Relaxed structures from a DFT study of interstitial Mo in LiTaO3 (R3c)

They can include metastable forms and reference structures, such as a clean host or a free molecule. Learned potentials proposed many of the starting structures, and made any amorphous part.

A periodic cell (Li16MoO48Ta16, charge +4, atomic moments summing to 1.9 μB), relaxed in r2SCAN:
81
Lattice="5.1374 -8.8982 0 -5.1374 -8.8982 0 -5.1374 -2.9661 -9.201" pbc="T T T"
Li -0.01 -11.862 -9.16
Ta -5.057 -14.843 -8.516
Ta -2.506 -10.352 -8.489
Ta -7.723 -10.31 -8.506
Ta -5.124 -5.953 -8.356
O -4.178 -19.474 -7.492
O -4.111 -16.153 -7.495
O -6.726 -14.981 -7.507
O -1.647 -15.01 -7.454
O -4.417 -13.298 -7.516
O -6.718 -11.71 -7.548
O -1.522 -11.671 -7.504
O -4.187 -10.551 -7.546
O -7.037 -8.837 -7.492
O -1.894 -8.804 -7.53
O -4.453 -4.398 -7.463
O -4.12 -7.253 -7.408
Li -5.129 -17.806 -6.917
Li -2.51 -13.298 -6.933
Li -5.107 -8.89 -6.924
Li -2.564 -4.42 -6.83
Ta -5.193 -11.849 -6.414
Ta -2.563 -16.31 -6.207
Ta 0.054 -11.891 -6.192
Ta -2.429 -7.307 -6.241
O -3.527 -17.665 -5.207
O -3.225 -14.781 -5.187
O -1.006 -13.159 -5.197
O -6.069 -13.083 -5.186
O -3.473 -11.969 -5.169
O -5.673 -10.34 -5.208
O -0.669 -10.316 -5.227
O -3.44 -8.764 -5.181
O -6.035 -7.602 -5.213
O -0.866 -7.617 -5.195
O -3.126 -5.848 -5.209
O -3.472 -3.146 -5.18
Li -7.643 -10.41 -4.626
Li -5.047 -5.891 -4.62
Li -0.03 -5.895 -4.578
Mo -2.592 -10.344 -4.422
Ta -2.548 -13.472 -3.892
Ta 0.163 -8.856 -3.885
Ta -5.234 -8.8 -3.89
Ta -2.55 -4.436 -3.855
Li -5.174 -11.856 -3.844
O -1.932 -11.749 -3.002
O -4.143 -10.269 -2.964
O -1.66 -9.184 -3.006
O -1.637 -17.974 -2.888
O -1.551 -14.675 -2.875
O 0.951 -13.537 -2.906
O -4.217 -13.444 -2.906
O 1.044 -10.216 -2.891
O -4.448 -7.355 -2.922
O 0.673 -7.356 -2.886
O -1.517 -5.742 -2.91
O -1.785 -2.9 -2.917
Li 0.025 -11.847 -2.343
Li -2.521 -7.389 -2.329
Li 2.579 -7.408 -2.155
Li 0.03 -2.987 -1.783
Ta 0.043 -14.816 -1.57
Ta 0.014 -5.906 -1.55
Ta 2.626 -10.392 -1.549
Ta -2.556 -10.395 -1.431
O -0.956 -16.13 -0.606
O -0.609 -13.27 -0.621
O 1.611 -11.714 -0.607
O -0.881 -10.553 -0.609
O -3.22 -8.84 -0.617
O 2.001 -8.847 -0.615
O -0.997 -7.24 -0.629
O -3.45 -6.106 -0.601
O 1.679 -6.138 -0.635
O -0.878 -1.716 -0.564
O -3.538 -11.722 -0.539
O -0.59 -4.39 -0.538
Li 0.076 -8.842 -0.181
Li -2.525 -13.39 -0.019
Li -2.51 -4.429 -0.032

A periodic cell (Li16MoO48Ta16, charge +4), relaxed in r2SCAN:
81
Lattice="5.1374 -8.8982 0 -5.1374 -8.8982 0 -5.1374 -2.9661 -9.201" pbc="T T T"
Li -0.008 -11.869 -9.154
Ta -5.022 -14.841 -8.524
Ta -2.511 -10.35 -8.493
Ta -7.741 -10.289 -8.52
Ta -5.126 -5.943 -8.354
O -6.762 -11.741 -7.558
O -4.201 -10.561 -7.556
O -1.892 -8.79 -7.559
O -4.191 -19.462 -7.49
O -4.094 -16.151 -7.504
O -6.71 -14.974 -7.537
O -1.653 -15.027 -7.451
O -4.394 -13.294 -7.488
O -1.539 -11.666 -7.502
O -7.032 -8.858 -7.474
O -4.125 -7.235 -7.405
O -4.496 -4.384 -7.434
Li -2.486 -13.321 -6.96
Li -5.125 -17.769 -6.944
Li -5.095 -8.878 -6.934
Li -2.61 -4.445 -6.841
Ta -5.254 -11.85 -6.461
Ta -2.418 -7.298 -6.256
Ta -2.545 -16.31 -6.179
Ta 0.03 -11.843 -6.173
O -3.564 -17.672 -5.22
O -3.211 -14.771 -5.175
O -6.051 -13.079 -5.189
O -1.025 -13.147 -5.184
O -5.663 -10.365 -5.214
O -0.783 -10.302 -5.211
O -3.442 -8.713 -5.244
O -6.05 -7.616 -5.19
O -0.864 -7.595 -5.2
O -3.119 -5.814 -5.241
O -3.495 -3.116 -5.168
O -3.426 -11.871 -5.108
Li -5.036 -5.911 -4.651
Li -7.63 -10.374 -4.59
Li -0.016 -5.882 -4.583
Mo -2.708 -10.359 -4.348
Li -5.226 -11.885 -3.853
Ta -5.111 -8.855 -3.913
Ta 0.134 -8.865 -3.905
Ta -2.561 -4.439 -3.865
Ta -2.507 -13.486 -3.845
O -1.729 -9.204 -3.036
O -1.604 -18.006 -2.932
O -1.548 -14.722 -2.863
O 0.941 -13.551 -2.92
O -4.215 -13.451 -2.917
O -1.93 -11.792 -2.931
O -4.158 -10.31 -2.855
O 1.033 -10.203 -2.899
O -4.42 -7.374 -2.916
O 0.642 -7.377 -2.882
O -1.526 -5.737 -2.91
O -1.79 -2.913 -2.919
Li 0.049 -11.846 -2.317
Li -2.508 -7.389 -2.32
Li 2.591 -7.461 -2.192
Li 0.05 -2.992 -1.779
Ta 0.046 -14.835 -1.577
Ta 2.664 -10.361 -1.592
Ta 0.014 -5.898 -1.557
Ta -2.545 -10.422 -1.405
O -0.941 -16.131 -0.594
O -0.58 -13.276 -0.627
O 1.622 -11.687 -0.621
O -0.854 -10.536 -0.605
O -3.209 -8.851 -0.607
O 2.021 -8.83 -0.641
O -1 -7.235 -0.624
O -3.44 -6.095 -0.604
O 1.677 -6.135 -0.639
O -0.871 -1.716 -0.563
O -3.519 -11.733 -0.488
O -0.59 -4.387 -0.54
Li 0.101 -8.831 -0.264
Li -2.496 -13.399 -0.005
Li -2.506 -4.398 -0.022

A periodic cell (Li16MoO48Ta16, charge +2, atomic moments summing to 1.9 μB), relaxed in r2SCAN:
81
Lattice="5.1374 -8.8982 0 -5.1374 -8.8982 0 -5.1374 -2.9661 -9.201" pbc="T T T"
Li 0.007 -11.867 -9.176
Ta -5.102 -14.831 -8.528
Ta -2.511 -10.355 -8.495
Ta -7.729 -10.332 -8.525
Ta -5.093 -5.939 -8.384
O -6.706 -11.701 -7.555
O -4.198 -10.546 -7.566
O -4.194 -19.449 -7.485
O -4.097 -16.135 -7.515
O -6.731 -15.028 -7.508
O -1.62 -15.016 -7.465
O -4.406 -13.306 -7.521
O -1.527 -11.672 -7.513
O -7.043 -8.847 -7.509
O -1.884 -8.822 -7.529
O -4.455 -4.386 -7.461
O -4.121 -7.264 -7.431
Li -5.112 -17.76 -6.903
Li -7.682 -13.344 -6.873
Li -2.499 -13.321 -6.92
Li -5.123 -8.889 -6.904
Ta -5.148 -11.86 -6.402
Ta -2.565 -16.307 -6.21
Ta 0.048 -11.855 -6.191
Ta -2.485 -7.383 -6.195
O -3.541 -17.643 -5.217
O -3.198 -14.792 -5.191
O -1.008 -13.155 -5.226
O -6.084 -13.105 -5.209
O -3.517 -12.008 -5.181
O -5.699 -10.362 -5.216
O -0.665 -10.331 -5.174
O -3.477 -8.755 -5.192
O -6.037 -7.629 -5.219
O -0.863 -7.614 -5.215
O -3.15 -5.858 -5.222
O -3.472 -3.135 -5.185
Li -5.134 -14.802 -4.604
Li -7.658 -10.368 -4.621
Li -5.094 -5.91 -4.624
Mo -2.548 -10.384 -4.182
Ta -2.538 -13.401 -3.904
Ta -5.179 -8.848 -3.916
Ta 0.112 -8.839 -3.867
Ta -2.553 -4.445 -3.886
Li -5.198 -11.871 -3.849
O -1.636 -17.99 -2.917
O -1.537 -14.689 -2.915
O 0.955 -13.552 -2.922
O -4.215 -13.42 -2.914
O -1.808 -11.889 -2.858
O -4.264 -10.338 -2.889
O 1.031 -10.204 -2.899
O -1.585 -8.987 -2.87
O -4.442 -7.385 -2.916
O 0.71 -7.316 -2.909
O -1.511 -5.734 -2.924
O -1.806 -2.915 -2.924
Li 0.088 -11.861 -2.263
Li -2.53 -7.338 -2.272
Li 2.597 -7.41 -2.229
Li 0.041 -2.964 -1.786
Ta 0.019 -14.833 -1.605
Ta 2.623 -10.377 -1.572
Ta 0.033 -5.896 -1.573
Ta -2.548 -10.372 -1.537
O -0.966 -16.146 -0.62
O -0.6 -13.296 -0.619
O 1.598 -11.709 -0.644
O -0.879 -10.56 -0.585
O -3.225 -8.823 -0.606
O 1.983 -8.838 -0.627
O -0.984 -7.209 -0.628
O -3.461 -6.11 -0.623
O 1.689 -6.114 -0.633
O -0.595 -4.381 -0.564
O -0.902 -1.702 -0.56
O -3.554 -11.699 -0.537
Li 0.048 -8.851 -0.188
Li -2.526 -13.344 -0.004
Li -2.524 -4.422 -0.015

A periodic cell (Li16MoO48Ta16, charge +6), relaxed in r2SCAN:
81
Lattice="5.1374 -8.8982 0 -5.1374 -8.8982 0 -5.1374 -2.9661 -9.201" pbc="T T T"
Ta -5.031 -14.816 -8.525
Ta -2.516 -10.355 -8.487
Ta -7.762 -10.29 -8.52
Ta -5.128 -6.013 -8.376
O -6.773 -11.728 -7.562
O -4.206 -10.556 -7.552
O -4.198 -19.462 -7.455
O -4.103 -16.135 -7.492
O -6.715 -14.975 -7.489
O -4.426 -13.282 -7.489
O -1.514 -11.674 -7.503
O -7.051 -8.844 -7.483
O -1.896 -8.813 -7.511
O -4.413 -4.438 -7.456
O -1.631 -15.017 -7.44
O -4.119 -7.276 -7.377
Li -5.114 -17.764 -6.981
Li -2.515 -13.315 -7.005
Li -5.133 -8.902 -6.957
Li -2.538 -4.451 -6.802
Ta -5.274 -11.816 -6.454
Ta 0.088 -11.993 -6.275
Ta -2.395 -7.285 -6.275
Ta -2.566 -16.32 -6.215
O -3.558 -17.663 -5.208
O -3.226 -14.769 -5.193
O -6.064 -13.062 -5.189
O -1.022 -13.141 -5.182
O -3.398 -11.819 -5.158
O -0.85 -10.353 -5.173
O -5.678 -10.342 -5.198
O -6.02 -7.619 -5.217
O -0.873 -7.647 -5.178
O -3.111 -5.869 -5.196
O -3.5 -3.153 -5.171
O -3.36 -8.926 -5.133
Li -5.185 -14.758 -4.612
Li -7.68 -10.42 -4.627
Li -5.024 -5.901 -4.607
Mo -2.513 -10.389 -4.437
Ta -2.542 -13.525 -3.877
Li -5.213 -11.842 -3.857
Ta -5.249 -8.792 -3.875
Ta 0.187 -8.795 -3.839
Ta -2.551 -4.437 -3.845
O -1.961 -11.716 -3.021
O -4.042 -10.246 -3.01
O -1.655 -9.197 -3.01
O -1.624 -17.972 -2.867
O -1.558 -14.701 -2.866
O 0.947 -13.541 -2.904
O -4.207 -13.417 -2.912
O 1.041 -10.203 -2.893
O -4.45 -7.355 -2.925
O 0.73 -7.331 -2.862
O -1.498 -5.739 -2.912
O -1.788 -2.899 -2.908
Li -2.53 -7.374 -2.35
Li 0.046 -11.838 -2.34
Li 2.607 -7.412 -2.102
Li 0.035 -2.999 -1.795
Ta 0.038 -14.801 -1.563
Ta 2.636 -10.396 -1.546
Ta 0.011 -5.906 -1.545
Ta -2.562 -10.373 -1.402
O -0.967 -16.112 -0.602
O -0.606 -13.256 -0.615
O 1.611 -11.713 -0.601
O -0.88 -10.537 -0.594
O 2.015 -8.85 -0.609
O -3.249 -8.827 -0.61
O -1.011 -7.23 -0.624
O -3.458 -6.088 -0.593
O 1.67 -6.134 -0.617
O -0.875 -1.73 -0.552
O -3.533 -11.721 -0.537
O -0.598 -4.392 -0.528
Li 0.09 -8.825 -0.209
Li -2.509 -13.398 -0.053
Li 5.086 -8.887 -0.036
Li -2.523 -4.424 -0.042

A periodic cell (Li16MoO48Ta16, charge +3, atomic moments summing to 2.8 μB), relaxed in r2SCAN:
81
Lattice="5.1374 -8.8982 0 -5.1374 -8.8982 0 -5.1374 -2.9661 -9.201" pbc="T T T"
Li -0.008 -11.858 -9.166
Ta -5.084 -14.854 -8.505
Ta -2.511 -10.354 -8.489
Ta -7.716 -10.314 -8.502
Ta -5.127 -5.942 -8.365
O -6.72 -11.709 -7.555
O -4.198 -10.552 -7.561
O -4.184 -19.463 -7.495
O -4.105 -16.156 -7.5
O -6.729 -15.01 -7.505
O -1.642 -15.006 -7.455
O -4.423 -13.305 -7.53
O -1.525 -11.673 -7.506
O -7.031 -8.836 -7.497
O -1.89 -8.815 -7.525
O -4.446 -4.392 -7.469
O -4.119 -7.247 -7.436
Li -5.125 -17.794 -6.902
Li -2.523 -13.301 -6.923
Li -5.099 -8.886 -6.908
Li -2.55 -4.441 -6.842
Ta -5.169 -11.857 -6.402
Ta -2.567 -16.313 -6.195
Ta 0.059 -11.882 -6.196
Ta -2.473 -7.36 -6.204
O -3.528 -17.653 -5.2
O -3.219 -14.794 -5.182
O -1.007 -13.157 -5.208
O -6.088 -13.097 -5.199
O -3.524 -12.041 -5.203
O -5.694 -10.353 -5.209
O -0.626 -10.32 -5.212
O -3.506 -8.721 -5.211
O -6.038 -7.605 -5.209
O -0.864 -7.619 -5.202
O -3.14 -5.851 -5.214
O -3.469 -3.143 -5.182
Li -7.651 -10.395 -4.618
Li -5.066 -5.895 -4.614
Li -0.025 -5.897 -4.592
Mo -2.544 -10.38 -4.372
Ta -2.55 -13.44 -3.899
Li -5.179 -11.863 -3.853
Ta -5.195 -8.818 -3.912
Ta 0.132 -8.843 -3.865
Ta -2.55 -4.443 -3.87
O -4.144 -10.294 -2.955
O -1.614 -17.991 -2.897
O -1.55 -14.673 -2.891
O 0.952 -13.539 -2.912
O -4.22 -13.433 -2.907
O -1.887 -11.797 -2.941
O 1.042 -10.208 -2.892
O -1.628 -9.098 -2.942
O -4.451 -7.36 -2.919
O 0.696 -7.335 -2.891
O -1.513 -5.742 -2.915
O -1.79 -2.909 -2.919
Li 0.046 -11.85 -2.314
Li -2.525 -7.375 -2.315
Li 2.596 -7.412 -2.18
Li 0.039 -2.972 -1.788
Ta 0.034 -14.821 -1.585
Ta 2.623 -10.389 -1.56
Ta 0.023 -5.901 -1.558
Ta -2.547 -10.378 -1.449
O -0.963 -16.132 -0.611
O -0.61 -13.275 -0.625
O 1.603 -11.709 -0.619
O -0.886 -10.549 -0.59
O -3.224 -8.834 -0.614
O 1.998 -8.841 -0.623
O -0.99 -7.226 -0.628
O -3.456 -6.109 -0.608
O 1.684 -6.125 -0.631
O -0.591 -4.379 -0.551
O -0.882 -1.707 -0.567
O -3.537 -11.701 -0.542
Li 0.072 -8.843 -0.172
Li -2.526 -13.369 -0.002
Li -2.519 -4.425 -0.03

A periodic cell (Li16MoO48Ta16, charge +3, atomic moments summing to 1 μB), relaxed in r2SCAN:
81
Lattice="5.1374 -8.8982 0 -5.1374 -8.8982 0 -5.1374 -2.9661 -9.201" pbc="T T T"
Li -0.009 -11.861 -9.184
Ta -5.102 -14.838 -8.512
Ta -2.509 -10.357 -8.49
Ta -7.729 -10.336 -8.514
Ta -5.104 -5.948 -8.383
O -6.708 -11.703 -7.56
O -4.198 -10.55 -7.563
O -4.185 -19.455 -7.479
O -4.104 -16.152 -7.512
O -6.732 -15.027 -7.498
O -1.629 -15.008 -7.465
O -4.427 -13.307 -7.526
O -1.521 -11.672 -7.51
O -7.039 -8.836 -7.514
O -1.892 -8.824 -7.517
O -4.445 -4.39 -7.465
O -4.118 -7.257 -7.43
Li -5.125 -17.778 -6.902
Li -2.514 -13.307 -6.929
Li -5.118 -8.897 -6.918
Li -2.534 -4.448 -6.853
Ta -5.153 -11.848 -6.389
Ta -2.569 -16.32 -6.236
Ta 0.053 -11.889 -6.194
Ta -2.477 -7.379 -6.187
O -3.524 -17.648 -5.209
O -3.218 -14.792 -5.203
O -1.013 -13.163 -5.214
O -6.085 -13.089 -5.198
O -3.514 -12.013 -5.187
O -5.703 -10.342 -5.22
O -0.664 -10.336 -5.171
O -3.464 -8.762 -5.16
O -6.027 -7.611 -5.229
O -0.855 -7.626 -5.209
O -3.139 -5.861 -5.208
O -3.476 -3.148 -5.18
Li -7.66 -10.398 -4.621
Li -5.073 -5.892 -4.604
Li -0.029 -5.897 -4.608
Mo -2.511 -10.376 -4.285
Ta -2.564 -13.453 -3.912
Li -5.182 -11.858 -3.853
Ta -5.215 -8.813 -3.908
Ta 0.142 -8.832 -3.856
Ta -2.546 -4.441 -3.872
O -4.18 -10.305 -2.961
O -1.634 -17.979 -2.903
O -1.55 -14.688 -2.907
O 0.953 -13.546 -2.911
O -4.219 -13.431 -2.908
O -1.876 -11.826 -2.933
O 1.044 -10.207 -2.894
O -1.585 -9.037 -2.896
O -4.457 -7.365 -2.917
O 0.731 -7.315 -2.902
O -1.508 -5.74 -2.916
O -1.797 -2.907 -2.915
Li 0.062 -11.862 -2.283
Li -2.529 -7.354 -2.296
Li 2.601 -7.406 -2.179
Li 0.046 -2.962 -1.8
Ta 0.028 -14.824 -1.591
Ta 2.619 -10.388 -1.557
Ta 0.029 -5.9 -1.563
Ta -2.549 -10.362 -1.505
O -0.968 -16.134 -0.614
O -0.609 -13.28 -0.627
O 1.594 -11.711 -0.625
O -0.897 -10.561 -0.593
O -3.229 -8.832 -0.615
O 1.988 -8.845 -0.618
O -0.99 -7.218 -0.629
O -3.46 -6.115 -0.617
O 1.684 -6.12 -0.623
O -0.586 -4.375 -0.557
O -0.892 -1.705 -0.564
O -3.542 -11.68 -0.55
Li 0.055 -8.849 -0.162
Li -2.528 -13.352 -0.002
Li -2.525 -4.429 -0.035

A periodic cell (Li16MoO48Ta16, charge +5, atomic moments summing to 0.9 μB), relaxed in r2SCAN:
81
Lattice="5.1374 -8.8982 0 -5.1374 -8.8982 0 -5.1374 -2.9661 -9.201" pbc="T T T"
Li -0.033 -11.856 -9.185
Ta -5.035 -14.833 -8.533
Ta -2.508 -10.358 -8.486
Ta -7.741 -10.31 -8.509
Ta -5.127 -5.983 -8.364
O -4.183 -19.468 -7.467
O -4.114 -16.147 -7.493
O -6.721 -14.962 -7.494
O -4.424 -13.293 -7.519
O -6.719 -11.7 -7.548
O -1.512 -11.672 -7.509
O -4.19 -10.544 -7.546
O -7.046 -8.831 -7.499
O -1.899 -8.805 -7.52
O -4.433 -4.413 -7.466
O -1.64 -15.006 -7.443
O -4.123 -7.266 -7.381
Li -2.52 -13.29 -6.952
Li -5.137 -8.902 -6.951
Li -5.124 -17.793 -6.942
Li -2.541 -4.405 -6.816
Ta -5.192 -11.836 -6.412
Ta -2.398 -7.275 -6.277
Ta -2.564 -16.322 -6.22
Ta 0.068 -11.948 -6.225
O -3.537 -17.671 -5.214
O -3.235 -14.786 -5.192
O -1.001 -13.165 -5.186
O -6.063 -13.072 -5.186
O -3.43 -11.932 -5.187
O -0.754 -10.361 -5.184
O -5.676 -10.333 -5.2
O -6.028 -7.619 -5.216
O -0.87 -7.645 -5.195
O -3.118 -5.868 -5.193
O -3.479 -3.158 -5.181
O -3.384 -8.883 -5.129
Li -7.664 -10.428 -4.64
Li -5.038 -5.902 -4.604
Li -0.048 -5.888 -4.589
Mo -2.533 -10.329 -4.422
Ta -2.571 -13.487 -3.911
Li -5.171 -11.847 -3.85
Ta -5.264 -8.808 -3.866
Ta 0.182 -8.831 -3.859
Ta -2.542 -4.434 -3.848
O -1.977 -11.7 -3.034
O -4.108 -10.264 -2.989
O -1.632 -9.169 -2.996
O -1.652 -17.959 -2.868
O -1.557 -14.655 -2.876
O 0.957 -13.535 -2.9
O -4.217 -13.434 -2.904
O 1.045 -10.217 -2.889
O -4.459 -7.357 -2.93
O 0.708 -7.342 -2.88
O -1.504 -5.742 -2.911
O -1.784 -2.894 -2.911
Li 0.025 -11.845 -2.352
Li -2.528 -7.376 -2.338
Li 2.588 -7.387 -2.124
Li 0.028 -2.989 -1.79
Ta 0.037 -14.809 -1.576
Ta 2.628 -10.393 -1.543
Ta 0.015 -5.907 -1.549
Ta -2.567 -10.378 -1.422
O -0.967 -16.12 -0.611
O -0.611 -13.263 -0.619
O 1.614 -11.724 -0.605
O -0.888 -10.552 -0.608
O 1.999 -8.855 -0.603
O -3.238 -8.833 -0.608
O -1.004 -7.233 -0.628
O -3.461 -6.105 -0.599
O 1.676 -6.14 -0.629
O -0.88 -1.722 -0.555
O -3.534 -11.719 -0.54
O -0.589 -4.39 -0.529
Li 0.071 -8.835 -0.182
Li -2.519 -13.399 -0.061
Li -2.513 -4.443 -0.041

A periodic cell (Li38MoO114Ta38, charge +4, atomic moments summing to 1.9 μB), relaxed in r2SCAN:
191
Lattice="7.706 10.3812 4.6005 12.8434 -1.483 -4.6005 -5.1374 11.8642 -4.6005" pbc="T T T"
O 8.465 8.948 -7.539
O 6.174 10.521 -7.539
O 8.603 11.687 -7.521
Li 5.155 8.885 -6.876
Li 7.693 13.364 -6.836
Li 10.268 8.875 -6.435
Ta 10.303 5.957 -6.203
Ta 2.61 10.326 -6.247
Ta 7.706 10.353 -6.173
Ta 10.28 14.813 -6.189
O 1.865 11.915 -5.277
O 4.146 13.483 -5.257
O 12.216 3.011 -5.241
O 9.301 4.625 -5.238
O 6.806 5.727 -5.241
O 11.936 5.725 -5.246
O 4.504 7.474 -5.236
O 9.657 7.465 -5.202
O 6.708 9.048 -5.227
O 11.846 9.044 -5.202
O 1.55 9.072 -5.222
O 4.213 10.181 -5.23
O 9.368 10.155 -5.215
O -0.921 10.283 -5.195
O 7.084 11.891 -5.223
O 12.184 11.909 -5.248
O 9.268 13.505 -5.235
O 6.788 14.612 -5.241
O 11.932 14.611 -5.244
O 9.641 16.347 -5.228
O 11.854 17.95 -5.224
Li 10.297 2.945 -4.614
Li 2.623 7.405 -4.583
Li 7.709 7.406 -4.569
Li 5.187 11.828 -4.598
Li 10.26 11.868 -4.553
Li 7.709 16.311 -4.602
Li 12.844 16.305 -4.577
Li 12.858 7.396 -4.54
Mo -0.051 11.901 -4.455
Ta 2.698 13.398 -3.97
Ta 10.294 -0.014 -3.893
Ta 12.882 4.449 -3.9
Ta 7.779 4.472 -3.932
Ta 0.009 8.761 -3.93
Ta 5.136 8.898 -3.875
Li -2.619 10.371 -3.896
Ta 7.704 13.331 -3.888
Ta -2.702 13.43 -3.928
Ta 12.856 13.371 -3.875
Ta 10.283 17.758 -3.909
Ta 15.409 17.796 -3.884
Ta 10.253 8.894 -3.796
O 0.868 13.053 -3.054
O 0.625 10.487 -3.04
O -1.598 11.956 -3.018
O 8.642 -0.219 -2.925
O 5.792 1.544 -2.943
O 10.925 1.522 -2.931
O 3.583 3.135 -2.908
O 8.717 3.13 -2.937
O 13.857 3.113 -2.943
O 11.205 4.243 -2.937
O 6.082 4.281 -2.942
O 3.211 5.997 -2.926
O 8.354 5.996 -2.935
O 13.493 5.977 -2.932
O 0.977 7.56 -2.898
O 6.141 7.581 -2.924
O 11.277 7.569 -2.902
O 3.474 8.683 -2.941
O 8.612 8.709 -2.893
O 13.772 8.683 -2.937
O -1.669 8.806 -2.941
O 5.771 10.441 -2.941
O 10.935 10.43 -2.908
O 16.057 10.429 -2.939
O 3.547 12.024 -2.941
O 8.72 12.031 -2.932
O 13.86 12.033 -2.938
O 6.051 13.143 -2.946
O 11.207 13.141 -2.934
O 16.352 13.151 -2.927
O -1.907 14.847 -2.942
O 3.221 14.867 -2.928
O 8.356 14.878 -2.923
O 13.503 14.893 -2.94
O 1.015 16.464 -2.927
O 6.15 16.478 -2.93
O 11.304 16.469 -2.933
O 16.438 16.483 -2.945
O 3.498 17.583 -2.927
O 8.641 17.586 -2.931
O 13.792 17.613 -2.915
O 10.922 19.312 -2.924
Li 7.724 1.475 -2.374
Li 7.733 19.26 -2.369
Li 15.42 5.919 -2.281
Li 5.139 5.988 -2.289
Li 10.283 5.951 -2.285
Li 2.567 10.367 -2.294
Li 7.693 10.396 -2.311
Li 12.863 10.385 -2.282
Li -0.003 14.839 -2.269
Li 5.167 14.84 -2.251
Li 10.301 14.82 -2.282
Li 15.419 14.845 -2.298
Li 0.006 5.901 -2.238
Ta 5.212 3.084 -1.689
Ta -0.049 2.97 -1.635
Ta 10.323 2.998 -1.644
Ta 2.603 7.426 -1.565
Ta 7.688 7.404 -1.565
Ta 12.867 7.411 -1.577
Ta 17.995 7.407 -1.579
Ta 5.091 11.879 -1.612
Ta 10.281 11.882 -1.578
Ta 15.433 11.877 -1.599
Ta 2.561 16.317 -1.584
Ta 7.738 16.282 -1.622
Ta 12.852 16.319 -1.574
Ta 0.001 11.849 -1.477
O 1.674 2.748 -0.674
O 1.921 8.968 -0.652
O 1.564 14.976 -0.651
O 7.044 17.87 -0.652
O 1.973 0.008 -0.621
O 4.225 1.584 -0.641
O 6.789 2.767 -0.628
O 4.492 4.488 -0.629
O 9.636 4.484 -0.627
O 1.577 6.098 -0.627
O 6.691 6.078 -0.627
O 11.846 6.092 -0.63
O 4.229 7.211 -0.617
O 9.348 7.203 -0.625
O 14.51 7.199 -0.625
O 17.351 8.937 -0.624
O 7.045 8.95 -0.635
O 12.217 8.95 -0.638
O 4.128 10.548 -0.637
O 14.42 10.548 -0.637
O 19.562 10.538 -0.631
O 9.265 10.555 -0.632
O 17.072 11.64 -0.633
O 1.651 11.678 -0.633
O 6.773 11.681 -0.647
O 11.932 11.667 -0.635
O 4.499 13.408 -0.636
O 9.644 13.415 -0.628
O 14.79 13.401 -0.63
O 6.708 15.007 -0.635
O 11.855 14.999 -0.618
O 4.218 16.104 -0.637
O 9.358 16.122 -0.619
O 1.959 17.861 -0.627
O 4.205 19.519 -0.604
O 1.671 20.551 -0.637
Li 10.288 8.907 -0.197
Li 12.861 13.344 -0.061
Li 2.583 4.481 0
Li 7.7 4.482 0.024
Li 5.14 8.896 0.031
Li 15.425 8.895 -0.029
Li 7.72 13.385 -0.012
Li 5.097 17.792 -0.036
Li 2.584 13.359 0.051
Ta 7.634 10.451 0.638
Ta 5.137 5.924 0.731
Ta 10.273 5.898 0.689
Ta 2.592 10.358 0.733
Ta 12.885 10.394 0.68
Ta 10.28 14.845 0.718
Ta 5.139 14.864 0.698
O 8.652 9.037 1.627
O 11.195 10.205 1.641
O 5.803 16.394 1.648
O 3.486 5.708 1.664
O 5.78 7.453 1.679
O 10.949 7.461 1.661
O 3.578 9.044 1.676
O 13.843 9.062 1.668
O 6.047 10.174 1.662
O 8.35 11.902 1.663
O 6.143 13.513 1.663
O 8.636 14.619 1.667
Li 10.262 11.905 2.22
Li 7.649 7.38 2.308
Li 5.112 11.858 2.323
Ta 10.171 8.911 2.752
Li 7.679 10.368 4.579
